Relaxed structures: CuSbSe2

In CuSbSe2, every Se atom was replaced by S or Te. Each began in the structure of CuSbSe2, and the atoms and the lattice relaxed within its symmetry.

CuSbTe2 (R-3m), unstable to distortion according to a learned potential, relaxed in PBEsol (VASP):
{"group": "R-3m", "cell": {"a": 4.103, "c": 20.229}, "sites": [["Cu", "3a", 0, 0, 0], ["Sb", "3b", 0, 0, 0.5], ["Te", "6c", 0, 0, 0.2627]]}

CuSbS2 (R-3m), held on the lattice of CuSbSe2, relaxed in PBEsol (VASP):
{"group": "R-3m", "cell": {"a": 3.918, "c": 18.564}, "sites": [["Cu", "3a", 0, 0, 0], ["S", "6c", 0, 0, 0.2588], ["Sb", "3b", 0, 0, 0.5]]}
